Triclinic HfTa2Nb2C5 from first principles

HfTa2Nb2C5 was derived from HfTa2Nb2C5 (Cm; itself made from TaC by substitution) by rearranging the Nb and Hf atoms into a pattern of space group P1.

The DFT code relaxed the cell in PBEsol, with the DFT code's soft PAW datasets, plane waves to 420 eV, Gaussian smearing of 0.1 eV. A copy was also relaxed with the machine-learned potential PET-OMAD-S.

Computing times, on virtual CPUs of a shared Intel Xeon (Granite Rapids) server
Method | k-points | One run
PBEsol | 6×6×4 | 6.1 min on 2 CPUs
r2SCAN+SOC | 6×6×4 | 16 min on 6 CPUs
PET-OMAD-S | n/a | under 1 s on 1 CPU
One run is the wall time to compute the 20-atom cell from scratch, at fixed geometry with those k-points, plus any analysis of its bands, orbitals and charges, which differs between methods.

The density of states is a broadened average over interpolated bands, and can be 20% or more from the value at the Fermi level itself. The formation energy's elemental references include diamond-cubic C. The k-mesh alone can make changes of about 3% in the density of states, so its trend here is hardly resolved.

Triclinic, P1 (No. 1), with a = 5.479 Å, b = 5.481 Å, c = 8.366 Å, α = 70.9°, β = 70.9°, γ = 80.5°
C (0.647, 0.255, 0.950), (0.149, 0.750, 0.450), (0.054, 0.250, 0.152), (0.551, 0.747, 0.649), (0.953, 0.743, 0.849), (0.452, 0.248, 0.349), (0.352, 0.746, 0.052), (0.850, 0.251, 0.548), (0.247, 0.257, 0.748), (0.748, 0.752, 0.253)
Nb (0.699, 0.498, 0.105), (0.203, 0.002, 0.596), (0.098, 0.499, 0.302), (1/2, 0.501, 0.498)
Hf (0.601, 0.000, 0.798), (0.999, 0.000, 0.001)
Ta (0.901, 0.500, 0.697), (0.400, 0.997, 0.202), (0.300, 0.500, 0.901), (0.802, 0.000, 0.400)

At 0 K, PET-OMAD-S finds no imaginary vibration in a supercell of 80 atoms.

Property | Method and value
Formation energy (eV/atom) | PBEsol gives −0.745, PET-OMAD-S gives −0.757
Volume per atom (Å³) | PBEsol gives 11.19, PET-OMAD-S gives 11.20
Bulk modulus (GPa) | PET-OMAD-S gives 278
Density of states within 0.4 eV of E_F (states/eV per atom) | PBEsol gives 0.31

It has no band gap in PBEsol, and the states at the Fermi level are mainly Nb d, C p and Ta d.